Relaxed structures: TiMoCN

In TiMoCN, one C atom in 8 (site 2 of 2) was replaced by B, F or Si. All runs used one cell of 32 atoms, in which the atoms and the lattice relaxed.

TiMoCN (P3m1), relaxed in r2SCAN (VASP):
{"group": "P3m1", "cell": {"a": 2.926, "c": 11.029}, "sites": [["C", "1a", 0, 0, 0.1274], ["C", "1c", "2/3", "1/3", 0.6232], ["Mo", "1b", "1/3", "2/3", 0.0051], ["Mo", "1b", "1/3", "2/3", 0.7454], ["N", "1a", 0, 0, 0.3828], ["N", "1c", "2/3", "1/3", 0.8669], ["Ti", "1b", "1/3", "2/3", 0.2542], ["Ti", "1b", "1/3", "2/3", 0.495]]}

TiMoCN (P3m1), relaxed in PBEsol (VASP):
{"group": "P3m1", "cell": {"a": 2.898, "c": 10.988}, "sites": [["C", "1a", 0, 0, 0.873], ["C", "1c", "2/3", "1/3", 0.3764], ["Mo", "1b", "1/3", "2/3", 0.254], ["Mo", "1b", "1/3", "2/3", 0.9954], ["N", "1a", 0, 0, 0.6188], ["N", "1c", "2/3", "1/3", 0.1325], ["Ti", "1b", "1/3", "2/3", 0.505], ["Ti", "1b", "1/3", "2/3", 0.7451]]}

B substituting for C (site 2 of 2) in TiMoCN (P3m1), 1 in 8, relaxed in r2SCAN (VASP):
{"group": "P3m1", "cell": {"a": 5.865, "c": 11.059}, "sites": [["B", "1a", 0, 0, 0.8757], ["C", "1b", "1/3", "2/3", 0.377], ["C", "3d", 0.3336, 0.1668, 0.3766], ["C", "3d", 0.5001, 0.0002, 0.8727], ["Mo", "1c", "2/3", "1/3", 0.2547], ["Mo", "1c", "2/3", "1/3", 0.9946], ["Mo", "3d", 0.1664, 0.3327, 0.2552], ["Mo", "3d", 0.1719, 0.3439, 0.9963], ["N", "1a", 0, 0, 0.6157], ["N", "1b", "1/3", "2/3", 0.1364], ["N", "3d", 0.3329, 0.1664, 0.1334], ["N", "3d", 0.5, 0.0001, 0.6162], ["Ti", "1c", "2/3", "1/3", 0.5045], ["Ti", "1c", "2/3", "1/3", 0.7458], ["Ti", "3d", 0.1664, 0.3329, 0.5043], ["Ti", "3d", 0.1685, 0.337, 0.7438]]}

B substituting for C (site 2 of 2) in TiMoCN (P3m1), 1 in 8, relaxed in PBEsol (VASP):
{"group": "P3m1", "cell": {"a": 5.806, "c": 11.031}, "sites": [["B", "1a", 0, 0, 0.875], ["C", "1b", "1/3", "2/3", 0.3766], ["C", "3d", 0.3338, 0.1669, 0.3762], ["C", "3d", 0.5002, 0.0005, 0.8734], ["Mo", "1c", "2/3", "1/3", 0.254], ["Mo", "1c", "2/3", "1/3", 0.9948], ["Mo", "3d", 0.1663, 0.3327, 0.2546], ["Mo", "3d", 0.1705, 0.3411, 0.9974], ["N", "1a", 0, 0, 0.6174], ["N", "1b", "1/3", "2/3", 0.1356], ["N", "3d", 0.0001, 0.5001, 0.6177], ["N", "3d", 0.3326, 0.1663, 0.1331], ["Ti", "1c", "2/3", "1/3", 0.5045], ["Ti", "1c", "2/3", "1/3", 0.7449], ["Ti", "3d", 0.1664, 0.3328, 0.5042], ["Ti", "3d", 0.1691, 0.3381, 0.7425]]}

F substituting for C (site 2 of 2) in TiMoCN (P3m1), 1 in 8, relaxed in r2SCAN (VASP):
{"group": "P3m1", "cell": {"a": 5.863, "c": 11.086}, "sites": [["C", "1b", "1/3", "2/3", 0.3769], ["C", "3d", 0.3337, 0.1668, 0.376], ["C", "3d", 0.5009, 0.0017, 0.8732], ["F", "1a", 0, 0, 0.8658], ["Mo", "1c", "2/3", "1/3", 0.2557], ["Mo", "1c", "2/3", "1/3", 0.9985], ["Mo", "3d", 0.1655, 0.3309, 0.2554], ["Mo", "3d", 0.1848, 0.3696, 0.0005], ["N", "1a", 0, 0, 0.6233], ["N", "1b", "1/3", "2/3", 0.1325], ["N", "3d", 0.0044, 0.5022, 0.6167], ["N", "3d", 0.3319, 0.1659, 0.132], ["Ti", "1c", "2/3", "1/3", 0.5061], ["Ti", "1c", "2/3", "1/3", 0.75], ["Ti", "3d", 0.1667, 0.3333, 0.5034], ["Ti", "3d", 0.1731, 0.3463, 0.7398]]}

F substituting for C (site 2 of 2) in TiMoCN (P3m1), 1 in 8, relaxed in PBEsol (VASP):
{"group": "P3m1", "cell": {"a": 5.801, "c": 11.051}, "sites": [["C", "1b", "1/3", "2/3", 0.3763], ["C", "3d", 0.3337, 0.1669, 0.3759], ["C", "3d", 0.5004, 0.0008, 0.8736], ["F", "1a", 0, 0, 0.8597], ["Mo", "1c", "2/3", "1/3", 0.2552], ["Mo", "1c", "2/3", "1/3", 0.9984], ["Mo", "3d", 0.1656, 0.3312, 0.2549], ["Mo", "3d", 0.1815, 0.363, 0.0014], ["N", "1a", 0, 0, 0.6236], ["N", "1b", "1/3", "2/3", 0.13], ["N", "3d", 0.0045, 0.5023, 0.6188], ["N", "3d", 0.3321, 0.166, 0.1321], ["Ti", "1c", "2/3", "1/3", 0.5061], ["Ti", "1c", "2/3", "1/3", 0.7489], ["Ti", "3d", 0.1667, 0.3335, 0.5037], ["Ti", "3d", 0.1719, 0.3439, 0.7401]]}

Si substituting for C (site 2 of 2) in TiMoCN (P3m1), 1 in 8, relaxed in r2SCAN (VASP):
{"group": "P3m1", "cell": {"a": 5.911, "c": 11.197}, "sites": [["C", "1b", "1/3", "2/3", 0.377], ["C", "3d", 0.3348, 0.1674, 0.3759], ["C", "3d", 0.5013, 0.0025, 0.8767], ["Mo", "1c", "2/3", "1/3", 0.2563], ["Mo", "1c", "2/3", "1/3", 0.9974], ["Mo", "3d", 0.1657, 0.3315, 0.2568], ["Mo", "3d", 0.1844, 0.3687, 0.003], ["N", "1a", 0, 0, 0.6078], ["N", "1b", "1/3", "2/3", 0.1431], ["N", "3d", 0.0004, 0.5002, 0.6126], ["N", "3d", 0.3344, 0.1672, 0.1359], ["Si", "1a", 0, 0, 0.8724], ["Ti", "1c", "2/3", "1/3", 0.5046], ["Ti", "1c", "2/3", "1/3", 0.748], ["Ti", "3d", 0.1657, 0.3314, 0.5012], ["Ti", "3d", 0.1785, 0.3571, 0.7358]]}

Si substituting for C (site 2 of 2) in TiMoCN (P3m1), 1 in 8, relaxed in PBEsol (VASP):
{"group": "P3m1", "cell": {"a": 5.845, "c": 11.174}, "sites": [["C", "1b", "1/3", "2/3", 0.3765], ["C", "3d", 0.3346, 0.1673, 0.3756], ["C", "3d", 0.5013, 0.0025, 0.8767], ["Mo", "1c", "2/3", "1/3", 0.2553], ["Mo", "1c", "2/3", "1/3", 0.9969], ["Mo", "3d", 0.1657, 0.3314, 0.2565], ["Mo", "3d", 0.1817, 0.3633, 0.0048], ["N", "1a", 0, 0, 0.6111], ["N", "1b", "1/3", "2/3", 0.1417], ["N", "3d", 0.3333, 0.1667, 0.1358], ["N", "3d", 0.5, 0, 0.6139], ["Si", "1a", 0, 0, 0.8711], ["Ti", "1c", "2/3", "1/3", 0.5039], ["Ti", "1c", "2/3", "1/3", 0.7466], ["Ti", "3d", 0.1657, 0.3315, 0.5012], ["Ti", "3d", 0.1779, 0.3558, 0.7345]]}
